Relaxed structures: Ge3N4

In Ge3N4, one N atom in 16 was replaced by C, O or S. All runs used one cell of 28 atoms, in which the atoms and the lattice relaxed.

S substituting for N in Ge3N4 (I-43d), 1 in 16, relaxed in PBE (VASP):
{"group": "R3", "cell": {"a": 9.939, "c": 12.028}, "sites": [["Ge", "9b", 0.1358, 0.7145, 0.4613], ["Ge", "9b", 0.1664, 0.4604, 0.7074], ["Ge", "9b", 0.1718, 0.4575, 0.2104], ["Ge", "9b", 0.1762, 0.714, 0.9585], ["N", "3a", 0, 0, 0.0244], ["N", "3a", 0, 0, 0.2758], ["N", "3a", 0, 0, 0.5219], ["N", "9b", 0.1389, 0.7989, 0.3226], ["N", "9b", 0.1424, 0.3421, 0.5775], ["N", "9b", 0.1479, 0.3518, 0.0745], ["N", "9b", 0.1527, 0.7944, 0.8247], ["S", "3a", 0, 0, 0.7669]]}
